Relaxed structures: Ca2MnWO6

In Ca2MnWO6, every Ca atom was replaced by Mg, Zn or Ba. Each began in the structure of Ca2MnWO6, and the atoms and the lattice relaxed within its symmetry.

Ca2MnWO6 (P21/c), spin-polarized, relaxed in PBEsol (VASP):
{"group": "P2_1/c", "cell": {"a": 5.406, "b": 5.631, "c": 9.41, "beta": 124.75}, "sites": [["Ca", "4e", 0.2322, 0.5575, 0.2471], ["Mn", "2a", 0, 0, 0], ["O", "4e", 0.1625, 0.6897, 0.9521], ["O", "4e", 0.2588, 0.215, 0.9433], ["O", "4e", 0.3614, 0.5361, 0.761], ["W", "2d", 0.5, 0, 0.5]]}
